Relaxed structures: NbIr2

Films of NbIr2 were cut with (001) or (101) faces. Each has the bulk's composition, and bare surfaces. Indices refer to the conventional cell of the ordered crystal (I41/amd). On the cubic axes of the simpler crystal in which Nb and Ir aren't told apart, (001) is of the type {100} and (101) is of the type {610}. The in-plane lattice was held at the bulk's, and all atoms relaxed.

The (101) surface of NbIr2 (I41/amd), 7.7 Å film, relaxed in r2SCAN (VASP):
24
Lattice="3.8998 0 0 -1.9499 12.2133 0 0 0 20.3008" pbc="T T F"
Nb 1.95 4.086 6.75
Ir 0 5.857 6.918
Nb 1.95 7.698 7.104
Ir 0 9.826 7.498
Ir 1.95 11.83 7.725
Ir 1.95 1.707 8.08
Ir 0 3.631 8.5
Ir 1.95 5.629 8.779
Ir 0 7.587 9.033
Nb 1.95 9.707 9.226
Ir 0 11.579 9.592
Nb 0 1.232 9.732
Nb 1.95 3.468 10.568
Ir 0 5.334 10.708
Nb 1.95 7.206 11.075
Ir 0 9.326 11.268
Ir 1.95 11.284 11.522
Ir 1.95 1.069 11.801
Ir 0 2.992 12.22
Ir 1.95 5.083 12.576
Ir 0 7.087 12.803
Nb 1.95 9.215 13.197
Ir 0 11.056 13.383
Nb 0 0.614 13.551

The (101) surface of NbIr2 (I41/amd), 7.7 Å film, relaxed in PBEsol (Quantum ESPRESSO):
24
Lattice="3.8781 0 0 -1.9391 12.1192 0 0 0 20.3008" pbc="T T F"
Nb 1.939 4.037 6.757
Ir 0 5.826 6.919
Nb 1.939 7.686 7.129
Ir 0 9.771 7.529
Ir 1.939 11.754 7.765
Ir 1.939 1.686 8.114
Ir 0 3.603 8.472
Ir 1.939 5.6 8.765
Ir 0 7.534 9.034
Nb 1.939 9.634 9.251
Ir 0 11.504 9.623
Nb 0 1.229 9.784
Nb 1.939 3.434 10.517
Ir 0 5.279 10.678
Nb 1.939 7.149 11.05
Ir 0 9.248 11.267
Ir 1.939 11.183 11.536
Ir 1.939 1.06 11.829
Ir 0 2.977 12.186
Ir 1.939 5.029 12.535
Ir 0 7.011 12.772
Nb 1.939 9.096 13.172
Ir 0 10.956 13.381
Nb 0 0.627 13.544
